Relaxed structures: Ba2HgS3

In Ba2HgS3, one S atom in 24 (site 1 of 3) was replaced by O or Sb. All runs used one cell of 48 atoms, in which the atoms and the lattice relaxed.

Ba2HgS3 (Pnma), relaxed in HSE06:
{"group": "Pnma", "cell": {"a": 8.981, "b": 4.358, "c": 17.375}, "sites": [["Ba", "4c", 0.0781, 0.25, 0.2159], ["Ba", "4c", 0.2396, 0.25, 0.9599], ["Hg", "4c", 0.1236, 0.25, 0.6326], ["S", "4c", 0.0156, 0.25, 0.4034], ["S", "4c", 0.1188, 0.75, 0.0718], ["S", "4c", 0.1848, 0.25, 0.7768]]}

Ba2HgS3 (Pnma), relaxed in r2SCAN+rVV10:
{"group": "Pnma", "cell": {"a": 8.917, "b": 4.349, "c": 17.269}, "sites": [["Ba", "4c", 0.0761, 0.75, 0.2149], ["Ba", "4c", 0.241, 0.75, 0.9601], ["Hg", "4c", 0.1241, 0.75, 0.633], ["S", "4c", 0.0151, 0.75, 0.404], ["S", "4c", 0.1156, 0.25, 0.0718], ["S", "4c", 0.1888, 0.75, 0.7778]]}

O substituting for S (site 1 of 3) in Ba2HgS3 (Pnma), 1 in 24, relaxed in HSE06:
48
Lattice="0 -8.6451 0 9.0009 0 -0.0345 -0.0668 4.3226 17.3167" pbc="T T T"
Ba 2.168 -7.565 0.631
Ba 2.014 -3.242 0.83
S 7.879 -7.564 1.091
S 7.865 -3.242 1.201
S 4.314 -5.381 1.601
S 4.314 -1.103 1.601
Hg 5.608 -7.564 2.204
Hg 5.561 -3.242 2.292
Ba 8.245 -5.413 3.694
Ba 8.245 -1.071 3.694
S 1.612 -7.564 3.834
S 1.599 -3.242 3.896
S 6.109 1.081 4.722
S 6.12 -3.242 4.774
Ba 3.751 -5.407 4.905
Ba 3.751 -1.077 4.905
Hg 1.064 -3.242 6.417
Hg 1.074 1.081 6.357
S 8.804 -5.411 6.949
S 8.804 -1.073 6.949
S 3.399 -3.242 7.408
S 3.402 1.081 7.385
Ba 6.617 -3.242 7.959
Ba 6.616 1.081 7.967
Ba 2.343 -5.416 9.388
Ba 2.343 -1.068 9.388
S 5.544 -5.395 9.91
S 5.544 -1.089 9.91
S 0.103 1.081 10.322
S 0.157 -3.242 10.356
Hg 7.86 -5.387 10.936
Hg 7.86 -1.097 10.936
Ba 5.166 -3.242 12.432
S 2.837 -5.44 12.546
S 2.837 -1.044 12.546
Ba 5.208 1.081 12.56
S 7.354 -1.119 13.455
Ba 0.656 1.081 13.547
S 7.354 3.28 13.455
Ba 0.782 -3.242 13.642
Hg 3.408 -0.801 15.065
Hg 3.408 2.963 15.065
O 4.742 1.081 15.281
S 4.514 -3.242 15.609
S 1.101 -0.998 16.064
S 1.101 3.159 16.064
Ba 6.63 -1.01 16.514
Ba 6.63 3.171 16.514

O substituting for S (site 1 of 3) in Ba2HgS3 (Pnma), 1 in 24, relaxed in PBEsol:
48
Lattice="0 -8.5503 0 8.8499 0 -0.0375 -0.0725 4.2751 17.0396" pbc="T T T"
Ba 2.121 -7.481 0.623
Ba 2.02 -3.206 0.785
S 7.779 -7.481 1.06
S 7.775 -3.206 1.187
S 4.235 -5.325 1.567
S 4.235 -1.087 1.567
Hg 5.521 -7.481 2.174
Hg 5.475 -3.206 2.264
Ba 8.128 -5.353 3.615
Ba 8.128 -1.06 3.615
S 1.622 -7.481 3.746
S 1.611 -3.206 3.806
S 6.06 -3.206 4.725
S 6.045 1.069 4.673
Ba 3.71 -5.346 4.836
Ba 3.71 -1.066 4.836
Hg 1.06 1.069 6.244
Hg 1.054 -3.206 6.299
S 8.657 -5.351 6.855
S 8.657 -1.061 6.855
S 3.381 -3.206 7.288
S 3.382 1.069 7.265
Ba 6.521 -3.206 7.844
Ba 6.513 1.069 7.838
Ba 2.281 -5.356 9.218
Ba 2.281 -1.056 9.218
S 5.407 -5.342 9.75
S 5.407 -1.071 9.75
S 0.101 1.069 10.136
S 0.152 -3.206 10.171
Hg 7.719 -5.331 10.761
Hg 7.719 -1.082 10.761
Ba 5.054 -3.206 12.212
S 2.75 -5.383 12.324
S 2.75 -1.03 12.324
Ba 5.098 1.069 12.337
S 7.19 -1.112 13.255
Ba 0.622 1.069 13.34
S 7.19 3.25 13.255
Ba 0.734 -3.206 13.432
Hg 3.334 -0.812 14.825
Hg 3.334 2.95 14.825
O 4.694 1.069 15.095
S 4.423 -3.206 15.375
S 1.019 -0.99 15.806
S 1.019 3.127 15.806
Ba 6.488 -0.976 16.255
Ba 6.488 3.114 16.255

O substituting for S (site 1 of 3) in Ba2HgS3 (Pnma), 1 in 24, relaxed in r2SCAN:
48
Lattice="0 -8.678 0 8.995 0 -0.037 -0.0715 4.339 17.3384" pbc="T T T"
Ba 2.165 -7.593 0.635
Ba 2.034 -3.254 0.82
S 7.885 -7.593 1.078
S 7.873 -3.254 1.202
S 4.312 -5.401 1.605
S 4.312 -1.107 1.605
Hg 5.614 -7.593 2.204
Hg 5.562 -3.254 2.3
Ba 8.244 -5.433 3.682
Ba 8.244 -1.076 3.682
S 1.625 -7.593 3.828
S 1.613 -3.254 3.892
S 6.12 1.085 4.733
S 6.134 -3.254 4.789
Ba 3.753 -5.427 4.918
Ba 3.753 -1.082 4.918
Hg 1.067 -3.254 6.419
Hg 1.075 1.085 6.357
S 8.805 -5.431 6.961
S 8.805 -1.077 6.961
S 3.41 -3.254 7.419
S 3.412 1.085 7.394
Ba 6.622 -3.254 7.972
Ba 6.618 1.085 7.969
Ba 2.327 -5.438 9.393
Ba 2.327 -1.071 9.393
S 5.525 -5.42 9.919
S 5.525 -1.088 9.919
S 0.095 1.085 10.329
S 0.153 -3.254 10.367
Hg 7.85 -5.406 10.95
Hg 7.85 -1.102 10.95
Ba 5.152 -3.254 12.439
Ba 5.2 1.085 12.548
S 2.82 -5.468 12.559
S 2.82 -1.041 12.559
S 7.33 -1.125 13.474
S 7.33 3.295 13.474
Ba 0.642 1.085 13.569
Ba 0.776 -3.254 13.673
Hg 3.395 -0.785 15.092
Hg 3.395 2.954 15.092
O 4.771 1.085 15.342
S 4.484 -3.254 15.625
S 1.075 -1.002 16.085
S 1.075 3.171 16.085
Ba 6.597 -0.998 16.528
Ba 6.597 3.168 16.528

O substituting for S (site 1 of 3) in Ba2HgS3 (Pnma), 1 in 24, relaxed in r2SCAN+rVV10:
48
Lattice="0 -8.6269 0 8.9268 0 -0.0361 -0.0696 4.3135 17.2115" pbc="T T T"
Ba 2.142 -7.549 0.631
Ba 2.039 -3.235 0.8
S 7.84 -7.549 1.069
S 7.833 -3.235 1.197
S 4.28 -5.371 1.589
S 4.28 -1.099 1.589
Hg 5.571 -7.549 2.19
Hg 5.525 -3.235 2.286
Ba 8.198 -5.401 3.645
Ba 8.198 -1.069 3.645
S 1.637 -7.549 3.791
S 1.624 -3.235 3.854
S 6.097 1.078 4.709
S 6.113 -3.235 4.764
Ba 3.741 -5.394 4.889
Ba 3.741 -1.076 4.889
Hg 1.069 1.078 6.307
Hg 1.063 -3.235 6.367
S 8.739 -5.399 6.918
S 8.739 -1.071 6.918
S 3.402 1.078 7.339
S 3.402 -3.235 7.365
Ba 6.577 -3.235 7.915
Ba 6.57 1.078 7.905
Ba 2.306 -5.406 9.322
Ba 2.306 -1.064 9.322
S 5.466 -5.392 9.849
S 5.466 -1.078 9.849
S 0.095 1.078 10.244
S 0.155 -3.235 10.284
Hg 7.79 -5.375 10.869
Hg 7.79 -1.095 10.869
Ba 5.098 -3.235 12.336
Ba 5.151 1.078 12.441
S 2.78 -5.438 12.463
S 2.78 -1.033 12.463
S 7.253 -1.121 13.38
S 7.253 3.278 13.38
Ba 0.625 1.078 13.475
Ba 0.756 -3.235 13.581
Hg 3.365 -0.785 14.988
Hg 3.365 2.942 14.988
O 4.733 1.078 15.263
S 4.441 -3.235 15.518
S 1.037 -0.996 15.968
S 1.037 3.152 15.968
Ba 6.549 -0.986 16.41
Ba 6.549 3.143 16.41

Sb substituting for S (site 1 of 3) in Ba2HgS3 (Pnma), 1 in 24, spin-polarized, relaxed in HSE06:
48
Lattice="0 -8.7679 0 9.0247 0 0.0112 0.0215 4.384 17.4202" pbc="T T T"
Ba 2.237 -7.672 0.665
Ba 1.993 -3.288 0.767
S 7.958 -3.288 1.284
S 8.002 -7.672 1.406
S 4.381 -5.474 1.69
S 4.381 -1.102 1.69
Hg 5.608 -7.672 2.337
Hg 5.622 -3.288 2.302
Ba 8.317 -5.482 3.822
Ba 8.317 -1.094 3.822
S 1.686 -7.672 3.905
S 1.661 -3.288 3.914
S 6.169 -3.288 4.825
S 6.161 1.096 4.846
Ba 3.804 -5.478 4.958
Ba 3.804 -1.098 4.958
Hg 1.114 -3.288 6.423
Hg 1.137 1.096 6.404
S 8.891 -5.482 7.041
S 8.891 -1.094 7.041
S 3.43 -3.288 7.464
S 3.433 1.096 7.486
Ba 6.675 -3.288 8.013
Ba 6.689 1.096 8.005
Ba 2.327 -5.472 9.401
Ba 2.327 -1.104 9.401
S 5.592 -5.482 9.937
S 5.592 -1.094 9.937
S 0.105 -3.288 10.367
S 0.124 1.096 10.382
Hg 7.906 -5.479 11.028
Hg 7.906 -1.097 11.028
Ba 5.189 1.096 12.284
Ba 5.215 -3.288 12.495
S 2.822 -5.452 12.559
S 2.822 -1.124 12.559
S 7.34 -1.066 13.523
S 7.34 3.258 13.523
Ba 0.718 -3.288 13.612
Ba 0.719 1.096 13.653
Hg 3.443 -1.089 15.077
Hg 3.443 3.281 15.077
S 4.668 -3.288 15.722
Sb 4.838 1.096 15.862
S 1.09 -1.14 16.157
S 1.09 3.332 16.157
Ba 7.067 -1.227 16.773
Ba 7.067 3.419 16.773

Sb substituting for S (site 1 of 3) in Ba2HgS3 (Pnma), 1 in 24, spin-polarized, relaxed in PBEsol:
48
Lattice="0 -8.6728 0 8.8776 0 0.0172 0.0333 4.3364 17.1205" pbc="T T T"
Ba 2.208 -7.589 0.646
Ba 1.993 -3.252 0.731
S 7.864 -3.252 1.257
S 7.92 -7.589 1.399
S 4.315 -5.415 1.635
S 4.315 -1.089 1.635
Hg 5.524 -7.589 2.307
Hg 5.539 -3.252 2.268
Ba 8.209 -5.419 3.748
Ba 8.209 -1.086 3.748
S 1.704 -7.589 3.809
S 1.68 -3.252 3.82
S 6.108 -3.252 4.769
S 6.104 1.084 4.792
Ba 3.768 -5.419 4.886
Ba 3.768 -1.086 4.886
Hg 1.107 -3.252 6.307
Hg 1.126 1.084 6.288
S 8.75 -5.423 6.945
S 8.75 -1.082 6.945
S 3.42 -3.252 7.337
S 3.421 1.084 7.358
Ba 6.585 -3.252 7.888
Ba 6.597 1.084 7.886
Ba 2.283 -5.412 9.233
Ba 2.283 -1.092 9.233
S 5.468 -5.418 9.77
S 5.468 -1.086 9.77
S 0.109 -3.252 10.175
S 0.132 1.084 10.189
Hg 7.776 -5.422 10.852
Hg 7.776 -1.083 10.852
Ba 5.084 1.084 12.088
S 2.743 -5.389 12.321
Ba 5.117 -3.252 12.271
S 2.743 -1.116 12.321
S 7.184 -1.047 13.327
S 7.184 3.216 13.327
Ba 0.69 -3.252 13.393
Ba 0.694 1.084 13.438
Hg 3.391 -1.066 14.811
Hg 3.391 3.234 14.811
S 4.602 -3.252 15.467
Sb 4.791 1.084 15.607
S 1.051 -1.131 15.876
S 1.051 3.299 15.876
Ba 6.934 -1.229 16.504
Ba 6.934 3.398 16.504

Sb substituting for S (site 1 of 3) in Ba2HgS3 (Pnma), 1 in 24, spin-polarized, relaxed in r2SCAN:
48
Lattice="0 -8.8 0 9.0232 0 0.0137 0.0263 4.4 17.4465" pbc="T T T"
Ba 2.242 -7.7 0.664
Ba 2.01 -3.3 0.763
S 7.965 -3.3 1.285
S 8.016 -7.7 1.412
S 4.387 -5.493 1.689
S 4.387 -1.107 1.689
Hg 5.609 -7.7 2.348
Hg 5.624 -3.3 2.319
Ba 8.323 -5.5 3.821
Ba 8.323 -1.1 3.821
S 1.704 -7.7 3.902
S 1.679 -3.3 3.912
S 6.185 -3.3 4.846
S 6.177 1.1 4.863
Ba 3.809 -5.498 4.978
Ba 3.809 -1.102 4.978
Hg 1.118 -3.3 6.43
Hg 1.142 1.1 6.409
S 8.895 -5.502 7.057
S 8.895 -1.098 7.057
S 3.444 -3.3 7.477
S 3.447 1.1 7.499
Ba 6.685 -3.3 8.029
Ba 6.698 1.1 8.022
Ba 2.32 -5.492 9.416
Ba 2.32 -1.108 9.416
S 5.581 -5.5 9.951
S 5.581 -1.1 9.951
S 0.104 -3.3 10.379
S 0.121 1.1 10.394
Hg 7.904 -5.498 11.053
Hg 7.904 -1.102 11.053
Ba 5.186 1.1 12.299
Ba 5.211 -3.3 12.504
S 2.808 -5.471 12.569
S 2.808 -1.129 12.569
Ba 0.718 -3.3 13.644
S 7.326 -1.07 13.554
S 7.326 3.27 13.554
Ba 0.716 1.1 13.684
Hg 3.449 -1.076 15.095
Hg 3.449 3.276 15.095
S 4.661 -3.3 15.746
Sb 4.844 1.1 15.877
S 1.084 -1.145 16.181
S 1.084 3.345 16.181
Ba 7.054 -1.241 16.806
Ba 7.054 3.441 16.806

Sb substituting for S (site 1 of 3) in Ba2HgS3 (Pnma), 1 in 24, spin-polarized, relaxed in r2SCAN+rVV10:
48
Lattice="0 -8.7496 0 8.9559 0 0.0151 0.0291 4.3748 17.3151" pbc="T T T"
Ba 2.223 -7.656 0.664
Ba 2.011 -3.281 0.751
S 7.919 -3.281 1.273
S 7.976 -7.656 1.407
S 4.355 -5.462 1.667
S 4.355 -1.101 1.667
Hg 5.57 -7.656 2.333
Hg 5.585 -3.281 2.303
Ba 8.277 -5.467 3.784
Ba 8.277 -1.096 3.784
S 1.715 -7.656 3.864
S 1.69 -3.281 3.875
S 6.16 -3.281 4.818
S 6.155 1.094 4.835
Ba 3.796 -5.467 4.951
Ba 3.796 -1.095 4.951
Hg 1.113 -3.281 6.381
Hg 1.134 1.094 6.361
S 8.83 -5.471 7.013
S 8.83 -1.091 7.013
S 3.437 -3.281 7.421
S 3.44 1.094 7.441
Ba 6.64 -3.281 7.969
Ba 6.651 1.094 7.965
Ba 2.303 -5.46 9.345
Ba 2.303 -1.102 9.345
S 5.524 -5.465 9.878
S 5.524 -1.097 9.878
S 0.104 -3.281 10.295
S 0.123 1.094 10.31
Hg 7.846 -5.468 10.973
Hg 7.846 -1.094 10.973
Ba 5.132 1.094 12.205
Ba 5.162 -3.281 12.399
S 2.767 -5.438 12.467
S 2.767 -1.124 12.467
S 7.251 -1.062 13.464
S 7.251 3.249 13.464
Ba 0.697 -3.281 13.552
Ba 0.699 1.094 13.595
Hg 3.421 -1.072 14.978
Hg 3.421 3.259 14.978
S 4.63 -3.281 15.635
Sb 4.817 1.094 15.755
S 1.066 -1.139 16.058
S 1.066 3.326 16.058
Ba 6.991 -1.24 16.683
Ba 6.991 3.428 16.683
